Crystal record: CaInAs (P4/nmm)

The starting structure is a calculated one from the Alexandria database (agm002259982).

How was it computed?
The geometry is from r2SCAN (our DFT code, 500 eV cutoff) under symmetry constraints. Single-point runs followed with the hybrid HSE12 (our DFT code). Values from PBEsol (Quantum ESPRESSO) and the machine-learned potential PET-OMAD-S follow a separate relaxation.

Computing times, on virtual CPUs of a shared AMD EPYC server
Method | k-points | One run
r2SCAN (our DFT code) | 9×9×4 | 56 s on 1 CPU
r2SCAN (VASP) | 9×9×4 | not given
PBEsol (Quantum ESPRESSO) | 9×9×4 | not given
r2SCAN+SOC (our DFT code) | 9×9×4 | 86 s on 4 CPUs
OFR2 (VASP) | 9×9×4 | not given
HSE06 (our DFT code) | 9×9×4 | 50 s on 6 CPUs
HSE12 (our DFT code) | 9×9×4 | 58 s on 6 CPUs
PET-OMAD-S | n/a | under 1 s on 1 CPU
One run is the wall time to compute the 6-atom cell from scratch, at fixed geometry with those k-points, plus any analysis of its bands, orbitals and charges, which differs between methods.

HSE12 tends to make a metal's bands too wide and its moments too large, so a GGA is often nearer to measurement. HSE12 is a refit of the screened hybrid HSE06, with more exact exchange. The density of states is a broadened average over interpolated bands, and can be 20% or more from the value at the Fermi level itself.

What does the calculation predict?
Property | Method and value
Formation energy (eV/atom) | r2SCAN gives −0.887, PBEsol gives −0.718, PET-OMAD-S gives −0.719
Volume per atom (Å³) | r2SCAN gives 27.30, PBEsol gives 26.22, PET-OMAD-S gives 26.43
Bulk modulus (GPa) | PET-OMAD-S gives 38
Density of states at E_F (states/eV per atom) | r2SCAN gives 0.28, PBEsol gives 0.32, HSE12 gives 0.21

It has no band gap in r2SCAN, and the states at the Fermi level are mainly As p and In p. It has none in HSE06 or HSE12 either.

What is known of its stability?
At 0 K, PET-OMAD-S finds no imaginary vibration in a supercell of 24 atoms.

Where are the atoms?
The crystal is tetragonal (P4/nmm). Its primitive cell in fractional coordinates:
a, b, c = 4.202, 4.202, 9.275 Å; α, β, γ = 90°, 90°, 90°
Ca 0.5 0 0.156
Ca 0 0.5 0.844
As 0.5 0 0.8346
As 0 0.5 0.1654
In 0.5 0 0.5593
In 0 0.5 0.4407